Monoclinic BeZnHg4S2Se4 from first principles

This crystal was derived from CdHg2SSe2 (Cmc21) by replacing 50% of the Cd by Zn in an ordered pattern, then replacing Cd by Be.

Method
VASP relaxed the cell in HSE06, with PBE PAW potentials (Be, S, Zn, Se, Hg), a 450 eV cutoff, Gaussian smearing of 0.02 eV, 25% exact exchange screened at 0.2 1/Å, and energies, forces and stresses corrected to twice the k-points along each axis by r2SCAN's change. A copy was also relaxed with r2SCAN (VASP) and the machine-learned potential PET-OMat-S.

Computing times, on virtual CPUs of a shared Intel Xeon server
Method | k-points | One run
HSE06 (VASP) | 2×2×2 | 7.5 min on 4 CPUs
r2SCAN (VASP) | 4×4×4 | 5.2 min on 4 CPUs
PET-OMat-S | n/a | under 1 s on 1 CPU
One run is the wall time to compute the 12-atom cell from scratch, at fixed geometry with those k-points, plus any analysis of its bands, orbitals and charges, which differs between methods. Semilocal runs correct the energies, forces and stresses of HSE06 (VASP) for a coarse k-mesh, and a single run's time leaves them out.

Spin-orbit coupling is left out of the properties listed below, though the crystal holds Hg. The formation energy's elemental references include the S8 molecule. The HSE06 k-mesh is coarse, which can put its gap about 0.1 eV off.

Structure
The crystal is monoclinic, Cm (No. 8), with a = 7.111 Å, b = 12.420 Å, c = 6.682 Å, β = 90.3°. Its sites are S 2a (0.621, 0, 0.128), 2a (0.358, 0, 0.668); Se 4b (0.320, 0.3443, 0.602), 4b (0.191, 0.1451, 0.101); Zn 2a (0.639, 0, 0.484); Be 2a (0.354, 0, 0.988); Hg 4b (0.324, 0.3402, 0.002), 4b (0.179, 0.1548, 0.499).

Properties
Method | Band gap (eV) | Formation energy (eV/atom) | Volume per atom (Å³) | Bulk modulus (GPa)
HSE06 | 1.04 | −0.487 | 24.59 | n/a
r2SCAN | 0.47 | −0.458 | 24.62 | n/a
PET-OMat-S | n/a | −0.371 | 25.41 | 51

In HSE06 the gap is direct; the valence edge is mainly Se p and S p; the conduction edge is mainly Hg s and Se s. PBEsol in the program VASP disagrees on the band gap, giving 0.08 eV.

Stability
At 0 K, PET-OMat-S finds no imaginary vibration in a supercell of 24 atoms.